Magnetic moments of AgPdVF6 (P31c)

The starting structure is that of LiPdAlF6 (P-31c), with Al replaced by V, and Li replaced by Ag.

Method
VASP relaxed the atoms and the lattice in PBE+U, with PBE PAW potentials (F, V_pv, Pd, Ag), a 520 eV cutoff, Gaussian smearing of 0.05 eV, U = 3.25 eV on V d and 5×5×3 k-points along the computed cell's own vectors. r2SCAN was run once at that geometry, with no U, from the same starting spins. The spins are collinear and spin–orbit coupling is left out, so no moment has an orbital part. An atom's moment is the part within a sphere round it, so the atoms' moments needn't add up to the cell's. In a test, such moments on V to Ni lay typically 0.2 to 0.4 μB from measured ordered moments. In a test, a search of spin orders like the one below ended with antiparallel spins for three in four known antiferromagnets, and with parallel ones for seven in eight ferromagnets.

Computing times, on virtual CPUs of a shared Intel Xeon server
Method | k-points | Work | Runs | Total CPU time
PBE+U (VASP) | 5×5×3 | 1 cell of 18 atoms, relaxed | 20 | 18 h
r2SCAN (VASP) | 5×5×3 | 1 cell of 18 atoms, fixed geometry | 1 | 4.4 h
A total includes any relaxation, mostly from another method's geometry, and further runs for band edges, spin states, other properties or references, whose cells and meshes can differ.

The PBE+U formation energy is against the pure elements, each relaxed by the same method but with no U on V. It includes the fitted corrections of Wang et al. (2021) that the Materials Project uses: −0.462 eV for each F and −1.700 eV for each V. In a test on known compounds, such values lay typically 0.05 eV per atom from measured enthalpies, and over 0.18 in one case of ten. It doesn't show whether the crystal is stable against other compounds.

Structure
The crystal is trigonal (P31c). Its 18-atom cell in fractional coordinates:
a, b, c = 5.678, 5.678, 9.082 Å; α, β, γ = 90°, 90°, 120°
F 0.3688 0.3124 0.123
F 0.6292 0.9426 0.623
F 0.0542 0.6832 0.623
F 0.3136 0.3676 0.623
F 0.6955 0.6333 0.3725
F 0.6844 0.053 0.123
F 0.9438 0.628 0.123
F 0.938 0.3013 0.3725
F 0.3025 0.9368 0.8725
F 0.3635 0.0587 0.3725
F 0.6345 0.6943 0.8725
F 0.06 0.3622 0.8725
V 0.6657 0.3311 0.2471
V 0.3323 0.6644 0.7471
Pd 0.999 0.9978 0.0017
Pd 0.999 0.9978 0.5017
Ag 0.3323 0.6644 0.2561
Ag 0.6657 0.3311 0.7561

Spin moments in μB, in the same order of atoms:
PBE+U: −0.06 0.06 0.06 0.06 0.06 −0.06 −0.06 0.06 −0.06 0.06 −0.06 −0.06 1.87 −1.87 −1.44 1.44 0.00 0.00
r2SCAN: −0.02 0.02 0.02 0.02 −0.02 −0.02 −0.02 −0.02 0.02 −0.02 0.02 0.02 1.69 −1.69 0.02 0.00 −0.02 0.02

Results
Property | Method and value
Net spin moment of the 18-atom cell | PBE+U gives 0.00 μB, r2SCAN gives 0.00 μB
Formation energy | PBE+U gives −2.129 eV/atom
Volume | PBE+U gives 14.08 Å³ per atom

In PBE+U the state given has antiparallel spins that cancel, and a gap at the computed k-points. Its spins started with sizes of 3 μB on V. The crystal was first relaxed from a start with parallel spins, and one other pattern of signs was then tried at that geometry. That lay 8 meV per atom of V below the first state, so it was relaxed in its turn and was taken further. The first had parallel spins, with a net moment of 3.97 μB for this cell. So small a difference leaves the true order open. While the symmetry was kept, the lowest of these states had partly filled d levels and no gap. So it was relaxed again with no symmetry, which lets the d orbitals fill otherwise. That lowered it by 58 meV per atom, and gave the structure and values here. The orders weren't compared again. Any distortions of under 0.02 Å were then averaged out. The crystal started in the space group P-31c and ended in P31c. That change may belong to this one state at 0 K, and need not be seen in a sample. r2SCAN reached another spin state than PBE+U did.